Crystal record: La2MnZnN (P4/mmm)

The starting structure is a calculated one from the Alexandria database (agm001620406).

How was it computed?
The geometry is from r2SCAN (our DFT code, 500 eV cutoff) under symmetry constraints. Values from the hybrid HSE06 (our DFT code) and PBEsol (our DFT code) follow a separate relaxation.

Computing times, on virtual CPUs of a shared AMD EPYC server
Method | k-points | One run
r2SCAN (our DFT code) | 6×6×6 | 82 s on 1 CPU
PBEsol (our DFT code) | 6×6×6 | 54 s on 1 CPU
LAK (VASP) | 6×6×6 | not given
rMGGAC (VASP) | 6×6×6 | not given
v2-sregTM (VASP) | 6×6×6 | not given
HSE06 (our DFT code) | 6×6×6 | 34 s on 12 CPUs
One run is the wall time to compute the 10-atom cell from scratch, at fixed geometry with those k-points, plus any analysis of its bands, orbitals and charges, which differs between methods.

r2SCAN tends to overstate a metal's moments. The formation energy's elemental references include antiferromagnetic fcc Mn. HSE06 tends to make a metal's bands too wide and its moments too large, so a GGA is often nearer to measurement. The density of states is a broadened average over interpolated bands, and can be 20% or more from the value at the Fermi level itself. Bulk La2MnZnN was computed with one antiparallel order, which can lower its symmetry. At its relaxed geometry under PBEsol, the parallel order ends about 160 meV per magnetic atom higher, and no other order was tried. That test may not hold for r2SCAN, which finds much larger moments.

Where are the atoms?
{"space_group": "P4/mmm (No. 123)", "abc_angstrom": [5.289, 5.289, 3.814], "angles": [90, 90, 90], "sites": [["N", "1b", 0, 0, 0.5], ["Mn", "1a", 0, 0, 0], ["Zn", "1c", 0.5, 0.5, 0], ["La", "2e", 0, 0.5, 0.5]]}

What does the calculation predict?
Property | r2SCAN | HSE06 | PBEsol
Formation energy (eV/atom) | −0.752 | −0.666 | −0.639
Volume per atom (Å³) | 21.34 | 21.69 | 20.01
Bulk modulus (GPa) | n/a | 76 | 84
Density of states within 0.4 eV of E_F (states/eV per atom) | 0.57 | 0.47 | 0.72
Shear modulus (GPa) | n/a | 50 | 46
Debye temperature from elasticity (K) | n/a | 332 | 317

It has no band gap in r2SCAN. It has none in HSE06 either. PBEsol in the program GPAW has no result, as it didn't converge within the allowed steps.

What is known of its stability?
At 0 K, r2SCAN finds no imaginary vibration at the zone centre.